Relaxed structures: C13H16Ru

Hydrostatic pressure was applied to C13H16Ru. The atoms and the lattice relaxed at each pressure.

C13H16Ru (P-1), at 2 GPa, relaxed in SCAN+rVV10 (VASP):
{"group": "P-1", "cell": {"a": 7.326, "b": 7.894, "c": 8.137, "alpha": 90.75, "beta": 109.89, "gamma": 92.36}, "sites": [["C", "2i", 0.0036, 0.8063, 0.3772], ["C", "2i", 0.0192, 0.4484, 0.8041], ["C", "2i", 0.088, 0.2904, 0.7787], ["C", "2i", 0.1434, 0.4868, 0.3285], ["C", "2i", 0.1632, 0.7414, 0.5104], ["C", "2i", 0.2241, 0.3254, 0.2943], ["C", "2i", 0.2274, 0.5788, 0.4883], ["C", "2i", 0.2432, 0.9501, 0.102], ["C", "2i", 0.2578, 0.8902, 0.9304], ["C", "2i", 0.3879, 0.7399, 0.9569], ["C", "2i", 0.4104, 0.9555, 0.2582], ["C", "2i", 0.4384, 0.6812, 0.1429], ["C", "2i", 0.4833, 0.1945, 0.7178], ["H", "2i", 0.0454, 0.0684, 0.6102], ["H", "2i", 0.0856, 0.5199, 0.9258], ["H", "2i", 0.1115, 0.8543, 0.8416], ["H", "2i", 0.1407, 0.0483, 0.0901], ["H", "2i", 0.1576, 0.216, 0.3378], ["H", "2i", 0.1955, 0.3072, 0.1546], ["H", "2i", 0.2057, 0.2384, 0.8824], ["H", "2i", 0.2369, 0.8164, 0.6282], ["H", "2i", 0.3131, 0.9938, 0.8689], ["H", "2i", 0.3163, 0.6357, 0.8653], ["H", "2i", 0.3507, 0.5291, 0.5888], ["H", "2i", 0.3613, 0.2129, 0.6001], ["H", "2i", 0.3804, 0.3258, 0.3627], ["H", "2i", 0.446, 0.055, 0.3587], ["H", "2i", 0.479, 0.2249, 0.0712], ["H", "2i", 0.4997, 0.5568, 0.1652], ["Ru", "2i", 0.2285, 0.7418, 0.2654]]}

C13H16Ru (P-1), at 2 GPa, relaxed in rev-vdW-DF2 (CP2K):
{"group": "P-1", "cell": {"a": 7.376, "b": 7.976, "c": 8.226, "alpha": 90.87, "beta": 109.96, "gamma": 92.8}, "sites": [["C", "2i", 0.0027, 0.8066, 0.3757], ["C", "2i", 0.0185, 0.4474, 0.8053], ["C", "2i", 0.0875, 0.2903, 0.7805], ["C", "2i", 0.1437, 0.4896, 0.3276], ["C", "2i", 0.1612, 0.7427, 0.5095], ["C", "2i", 0.2246, 0.3287, 0.2948], ["C", "2i", 0.2258, 0.5814, 0.4877], ["C", "2i", 0.2465, 0.9514, 0.104], ["C", "2i", 0.2603, 0.8902, 0.9331], ["C", "2i", 0.3898, 0.7406, 0.9602], ["C", "2i", 0.4135, 0.9584, 0.2598], ["C", "2i", 0.4413, 0.6847, 0.1461], ["C", "2i", 0.4802, 0.1903, 0.7157], ["H", "2i", 0.0461, 0.0689, 0.6116], ["H", "2i", 0.0846, 0.5195, 0.9267], ["H", "2i", 0.1134, 0.8536, 0.8448], ["H", "2i", 0.1431, 0.0479, 0.0917], ["H", "2i", 0.1559, 0.2195, 0.3366], ["H", "2i", 0.1987, 0.3099, 0.1559], ["H", "2i", 0.2049, 0.2394, 0.8844], ["H", "2i", 0.2334, 0.8176, 0.6279], ["H", "2i", 0.3159, 0.9931, 0.8714], ["H", "2i", 0.317, 0.6354, 0.8698], ["H", "2i", 0.3478, 0.5322, 0.5891], ["H", "2i", 0.3581, 0.2074, 0.5984], ["H", "2i", 0.3809, 0.3296, 0.3653], ["H", "2i", 0.4499, 0.0584, 0.3595], ["H", "2i", 0.4776, 0.2245, 0.0688], ["H", "2i", 0.4989, 0.4394, 0.8309], ["Ru", "2i", 0.2301, 0.7444, 0.2664]]}

C13H16Ru (P-1), at 4 GPa, relaxed in SCAN+rVV10 (VASP):
{"group": "P-1", "cell": {"a": 7.192, "b": 7.76, "c": 8.021, "alpha": 90.92, "beta": 110.49, "gamma": 92.53}, "sites": [["C", "2i", 0.0018, 0.1916, 0.6241], ["C", "2i", 0.0253, 0.451, 0.808], ["C", "2i", 0.0955, 0.2906, 0.7831], ["C", "2i", 0.1409, 0.4843, 0.3281], ["C", "2i", 0.1612, 0.7434, 0.5127], ["C", "2i", 0.2246, 0.322, 0.2928], ["C", "2i", 0.227, 0.5782, 0.4911], ["C", "2i", 0.2441, 0.9538, 0.102], ["C", "2i", 0.2572, 0.893, 0.9276], ["C", "2i", 0.3889, 0.7403, 0.9536], ["C", "2i", 0.4154, 0.9586, 0.2615], ["C", "2i", 0.44, 0.6799, 0.1419], ["C", "2i", 0.4782, 0.1945, 0.715], ["H", "2i", 0.0514, 0.0642, 0.6122], ["H", "2i", 0.0923, 0.5239, 0.9324], ["H", "2i", 0.1071, 0.8567, 0.8368], ["H", "2i", 0.1398, 0.0533, 0.0894], ["H", "2i", 0.1603, 0.2092, 0.3373], ["H", "2i", 0.1925, 0.3042, 0.1504], ["H", "2i", 0.2147, 0.2383, 0.8898], ["H", "2i", 0.2372, 0.8209, 0.6322], ["H", "2i", 0.3132, 0.9982, 0.8655], ["H", "2i", 0.315, 0.6352, 0.8588], ["H", "2i", 0.3531, 0.5283, 0.5939], ["H", "2i", 0.3538, 0.2144, 0.5952], ["H", "2i", 0.3848, 0.3252, 0.3613], ["H", "2i", 0.4538, 0.0591, 0.3648], ["H", "2i", 0.4755, 0.2235, 0.0741], ["H", "2i", 0.4996, 0.4471, 0.8368], ["Ru", "2i", 0.2273, 0.7425, 0.2654]]}

C13H16Ru (P-1), at 4 GPa, relaxed in rev-vdW-DF2 (CP2K):
{"group": "P-1", "cell": {"a": 7.247, "b": 7.808, "c": 8.091, "alpha": 90.9, "beta": 110.56, "gamma": 92.92}, "sites": [["C", "2i", 0.0011, 0.1926, 0.6251], ["C", "2i", 0.0237, 0.4527, 0.8081], ["C", "2i", 0.094, 0.2924, 0.7841], ["C", "2i", 0.1425, 0.4841, 0.3285], ["C", "2i", 0.1606, 0.743, 0.5124], ["C", "2i", 0.2266, 0.5783, 0.4915], ["C", "2i", 0.2274, 0.3226, 0.2941], ["C", "2i", 0.2467, 0.9538, 0.1026], ["C", "2i", 0.2588, 0.8921, 0.9285], ["C", "2i", 0.3904, 0.7399, 0.955], ["C", "2i", 0.4183, 0.9599, 0.2619], ["C", "2i", 0.4417, 0.6806, 0.1433], ["C", "2i", 0.4756, 0.193, 0.7143], ["H", "2i", 0.0504, 0.0652, 0.6135], ["H", "2i", 0.0902, 0.5263, 0.9325], ["H", "2i", 0.1083, 0.8547, 0.8384], ["H", "2i", 0.1416, 0.0521, 0.0899], ["H", "2i", 0.1603, 0.2086, 0.3351], ["H", "2i", 0.2, 0.306, 0.1523], ["H", "2i", 0.2135, 0.241, 0.8912], ["H", "2i", 0.2355, 0.8209, 0.6321], ["H", "2i", 0.3149, 0.9974, 0.8663], ["H", "2i", 0.3159, 0.6337, 0.8608], ["H", "2i", 0.3505, 0.2117, 0.5949], ["H", "2i", 0.3518, 0.5289, 0.5952], ["H", "2i", 0.3874, 0.3261, 0.3662], ["H", "2i", 0.4577, 0.0612, 0.3646], ["H", "2i", 0.4744, 0.2236, 0.073], ["H", "2i", 0.4996, 0.4468, 0.8347], ["Ru", "2i", 0.2294, 0.7429, 0.2662]]}

C13H16Ru (P-1), at 8 GPa, relaxed in r2SCAN+D3(BJ) (our DFT code):
{"group": "P-1", "cell": {"a": 7.05, "b": 7.554, "c": 7.875, "alpha": 90.88, "beta": 111.12, "gamma": 92.93}, "sites": [["C", "2i", 0.0061, 0.1903, 0.6253], ["C", "2i", 0.03, 0.4575, 0.8106], ["C", "2i", 0.1021, 0.2936, 0.7872], ["C", "2i", 0.1404, 0.4782, 0.33], ["C", "2i", 0.1602, 0.7445, 0.5162], ["C", "2i", 0.228, 0.5755, 0.4963], ["C", "2i", 0.2304, 0.3165, 0.2925], ["C", "2i", 0.2456, 0.9573, 0.1009], ["C", "2i", 0.2564, 0.8949, 0.9233], ["C", "2i", 0.3901, 0.7392, 0.9493], ["C", "2i", 0.4218, 0.9615, 0.2644], ["C", "2i", 0.4408, 0.6756, 0.1401], ["C", "2i", 0.4722, 0.1966, 0.7124], ["H", "2i", 0.0562, 0.06, 0.6148], ["H", "2i", 0.0968, 0.5324, 0.938], ["H", "2i", 0.1026, 0.8572, 0.8308], ["H", "2i", 0.1392, 0.0581, 0.0871], ["H", "2i", 0.1677, 0.1968, 0.3334], ["H", "2i", 0.1991, 0.3035, 0.1477], ["H", "2i", 0.2235, 0.2413, 0.8974], ["H", "2i", 0.2387, 0.8257, 0.6368], ["H", "2i", 0.313, 0.0028, 0.8606], ["H", "2i", 0.3141, 0.6325, 0.851], ["H", "2i", 0.3447, 0.2175, 0.5904], ["H", "2i", 0.3571, 0.5256, 0.6018], ["H", "2i", 0.3938, 0.3236, 0.3646], ["H", "2i", 0.4644, 0.0641, 0.3704], ["H", "2i", 0.4718, 0.2228, 0.0775], ["H", "2i", 0.4982, 0.5444, 0.1605], ["Ru", "2i", 0.2274, 0.742, 0.2661]]}

C13H16Ru (P-1), at 8 GPa, relaxed in rVV10 (our DFT code):
{"group": "P-1", "cell": {"a": 7.106, "b": 7.608, "c": 7.96, "alpha": 91.21, "beta": 111.69, "gamma": 92.66}, "sites": [["C", "2i", 0.0067, 0.189, 0.6264], ["C", "2i", 0.0293, 0.4568, 0.811], ["C", "2i", 0.1015, 0.2924, 0.7892], ["C", "2i", 0.1412, 0.4791, 0.3309], ["C", "2i", 0.1582, 0.7454, 0.5168], ["C", "2i", 0.2275, 0.5769, 0.4976], ["C", "2i", 0.2321, 0.3171, 0.2952], ["C", "2i", 0.2482, 0.9591, 0.1015], ["C", "2i", 0.2562, 0.8942, 0.9242], ["C", "2i", 0.3896, 0.7377, 0.9502], ["C", "2i", 0.4257, 0.9632, 0.2649], ["C", "2i", 0.445, 0.6764, 0.1416], ["C", "2i", 0.468, 0.1948, 0.7118], ["H", "2i", 0.0569, 0.0585, 0.616], ["H", "2i", 0.0954, 0.5319, 0.9387], ["H", "2i", 0.1013, 0.8572, 0.8317], ["H", "2i", 0.1411, 0.0598, 0.0873], ["H", "2i", 0.1667, 0.1976, 0.3328], ["H", "2i", 0.2047, 0.304, 0.1512], ["H", "2i", 0.2224, 0.2405, 0.901], ["H", "2i", 0.2353, 0.8266, 0.638], ["H", "2i", 0.3115, 0.6303, 0.8528], ["H", "2i", 0.3123, 0.0008, 0.861], ["H", "2i", 0.339, 0.2149, 0.5899], ["H", "2i", 0.3563, 0.5276, 0.605], ["H", "2i", 0.3954, 0.3232, 0.3714], ["H", "2i", 0.4699, 0.0664, 0.3707], ["H", "2i", 0.4735, 0.2261, 0.0782], ["H", "2i", 0.4971, 0.4547, 0.8374], ["Ru", "2i", 0.2304, 0.7436, 0.2676]]}

C13H16Ru (P-1), at 8 GPa, relaxed in SCAN+rVV10 (VASP):
{"group": "P-1", "cell": {"a": 7.034, "b": 7.533, "c": 7.868, "alpha": 90.96, "beta": 111.02, "gamma": 93.06}, "sites": [["C", "2i", 0.0068, 0.1905, 0.6261], ["C", "2i", 0.0287, 0.4599, 0.8096], ["C", "2i", 0.102, 0.2958, 0.7877], ["C", "2i", 0.1418, 0.4773, 0.3321], ["C", "2i", 0.1587, 0.7454, 0.5165], ["C", "2i", 0.2275, 0.5759, 0.4981], ["C", "2i", 0.234, 0.3161, 0.2957], ["C", "2i", 0.2454, 0.9571, 0.1021], ["C", "2i", 0.2557, 0.8954, 0.924], ["C", "2i", 0.3901, 0.7402, 0.9488], ["C", "2i", 0.4227, 0.9621, 0.2649], ["C", "2i", 0.4409, 0.6758, 0.1394], ["C", "2i", 0.4713, 0.1961, 0.7128], ["H", "2i", 0.057, 0.0594, 0.6167], ["H", "2i", 0.0943, 0.5358, 0.937], ["H", "2i", 0.1011, 0.8566, 0.8321], ["H", "2i", 0.1389, 0.0582, 0.0889], ["H", "2i", 0.1695, 0.1949, 0.3341], ["H", "2i", 0.2057, 0.304, 0.1508], ["H", "2i", 0.223, 0.2442, 0.8991], ["H", "2i", 0.2366, 0.828, 0.6368], ["H", "2i", 0.3116, 0.0042, 0.8607], ["H", "2i", 0.3143, 0.6332, 0.8498], ["H", "2i", 0.343, 0.2173, 0.5913], ["H", "2i", 0.3568, 0.527, 0.6046], ["H", "2i", 0.3976, 0.324, 0.3704], ["H", "2i", 0.466, 0.0649, 0.3716], ["H", "2i", 0.4713, 0.2204, 0.0778], ["H", "2i", 0.4983, 0.5441, 0.1588], ["Ru", "2i", 0.2283, 0.741, 0.2671]]}

C13H16Ru (P-1), at 8 GPa, relaxed in HSE06+D3(BJ) (our DFT code):
{"group": "P-1", "cell": {"a": 7.017, "b": 7.549, "c": 7.846, "alpha": 90.91, "beta": 111.02, "gamma": 93.01}, "sites": [["C", "2i", 0.005, 0.1898, 0.6249], ["C", "2i", 0.0299, 0.4564, 0.8107], ["C", "2i", 0.1013, 0.2926, 0.7871], ["C", "2i", 0.1402, 0.4791, 0.3297], ["C", "2i", 0.1606, 0.7448, 0.5164], ["C", "2i", 0.2282, 0.5762, 0.4961], ["C", "2i", 0.2291, 0.3168, 0.2922], ["C", "2i", 0.2456, 0.9563, 0.1016], ["C", "2i", 0.2568, 0.8941, 0.924], ["C", "2i", 0.3909, 0.7393, 0.9504], ["C", "2i", 0.4215, 0.9613, 0.2651], ["C", "2i", 0.4416, 0.6764, 0.1414], ["C", "2i", 0.472, 0.1958, 0.7114], ["H", "2i", 0.0549, 0.0593, 0.6143], ["H", "2i", 0.0974, 0.5314, 0.9384], ["H", "2i", 0.1026, 0.8558, 0.8316], ["H", "2i", 0.1389, 0.0571, 0.0881], ["H", "2i", 0.1656, 0.1979, 0.3342], ["H", "2i", 0.1968, 0.3026, 0.1469], ["H", "2i", 0.2229, 0.2402, 0.8974], ["H", "2i", 0.2391, 0.8258, 0.6376], ["H", "2i", 0.3134, 0.0019, 0.8607], ["H", "2i", 0.3151, 0.6323, 0.8519], ["H", "2i", 0.3442, 0.2167, 0.5892], ["H", "2i", 0.3574, 0.5263, 0.6019], ["H", "2i", 0.3932, 0.3236, 0.3638], ["H", "2i", 0.4635, 0.0641, 0.3711], ["H", "2i", 0.4706, 0.2223, 0.0765], ["H", "2i", 0.5, 0.4544, 0.8381], ["Ru", "2i", 0.2277, 0.7418, 0.2668]]}

C13H16Ru (P-1), at 8 GPa, relaxed in rev-vdW-DF2 (CP2K):
{"group": "P-1", "cell": {"a": 7.081, "b": 7.571, "c": 7.926, "alpha": 90.88, "beta": 111.28, "gamma": 93.27}, "sites": [["C", "2i", 0.0067, 0.1901, 0.6268], ["C", "2i", 0.0299, 0.4595, 0.8112], ["C", "2i", 0.1023, 0.2948, 0.7892], ["C", "2i", 0.1407, 0.4774, 0.3309], ["C", "2i", 0.1584, 0.745, 0.5162], ["C", "2i", 0.2266, 0.5756, 0.4976], ["C", "2i", 0.2326, 0.3161, 0.2949], ["C", "2i", 0.2472, 0.9575, 0.1015], ["C", "2i", 0.2566, 0.8946, 0.9237], ["C", "2i", 0.3904, 0.7389, 0.9498], ["C", "2i", 0.4249, 0.9633, 0.2648], ["C", "2i", 0.4419, 0.6757, 0.1409], ["C", "2i", 0.4694, 0.1952, 0.7119], ["H", "2i", 0.0561, 0.0586, 0.6171], ["H", "2i", 0.0956, 0.5354, 0.9392], ["H", "2i", 0.1012, 0.8557, 0.8318], ["H", "2i", 0.1397, 0.0579, 0.0878], ["H", "2i", 0.1674, 0.1942, 0.3326], ["H", "2i", 0.2055, 0.3041, 0.1501], ["H", "2i", 0.2235, 0.2431, 0.9011], ["H", "2i", 0.2364, 0.8276, 0.6371], ["H", "2i", 0.3133, 0.0033, 0.8606], ["H", "2i", 0.3134, 0.6312, 0.8509], ["H", "2i", 0.3403, 0.2159, 0.5903], ["H", "2i", 0.3558, 0.5263, 0.6047], ["H", "2i", 0.3967, 0.3244, 0.3711], ["H", "2i", 0.4695, 0.0666, 0.3713], ["H", "2i", 0.4709, 0.2218, 0.0767], ["H", "2i", 0.4974, 0.5431, 0.1612], ["Ru", "2i", 0.2287, 0.742, 0.267]]}
